La2MnO2 (I4/mmm)

La2MnO2 was built from La2ZnO2 (I4/mmm) by replacing Zn by Mn.

Method
We optimised the atoms and lattice with plane-wave PBEsol in our DFT code, keeping the symmetry. We then ran the hybrid HSE06 (VASP) and r2SCAN+SOC (VASP) on the result.

Computing times, on virtual CPUs of a shared AMD EPYC server
Method | k-points | One run
PBEsol (our DFT code) | 9×9×9 | 46 s on 1 CPU
r2SCAN+SOC (VASP) | 9×9×9 | not given
r2SCAN (our DFT code) | 9×9×9 | 49 s on 1 CPU
HSE06 (VASP) | 8×8×8 | not given
One run is the wall time to compute the 5-atom cell from scratch, at fixed geometry with those k-points, plus any analysis of its bands, orbitals and charges, which differs between methods. HSE06 (VASP) takes its exact exchange from every second k-point along each axis.

A machine-learned potential finds that this structure, once disturbed, distorts and gains at least 7 meV per atom. The formation energy's elemental references include antiferromagnetic fcc Mn. HSE06 tends to make a metal's bands too wide and its moments too large, so a GGA is often nearer to measurement. Bulk La2MnO2 was computed with parallel spins. At its relaxed geometry under PBEsol, the lower of two antiparallel starts ends about 100 meV per magnetic atom lower, so the moment, gap and stability given are not the ground state's.

Structure
The crystal is tetragonal, I4/mmm (No. 139), with a = 4.101 Å, c = 12.987 Å. Its sites are O 4d (0, 1/2, 1/4); Mn 2a (0, 0, 0); La 4e (0, 0, 0.3405).

Properties
Property | Method and value
Formation energy (eV/atom) | PBEsol gives −1.892
Spin moment per atom (μB) | PBEsol gives 0.81, HSE06 gives 0.94, r2SCAN+SOC gives 0.96
Volume per atom (Å³) | PBEsol gives 21.84
Bulk modulus (GPa) | PBEsol gives 51

It has no band gap in PBEsol, and the states at the Fermi level are mainly Mn d and La d. It has none in HSE06 either. The machine-learned potential PET-OMat-S disagrees on the volume per atom, giving 24.54 Å³. The hybrid HSE06 in our DFT code has no result, as it relaxes the crystal to another structure.

Stability
At 0 K, PBEsol finds no imaginary vibration at the zone centre.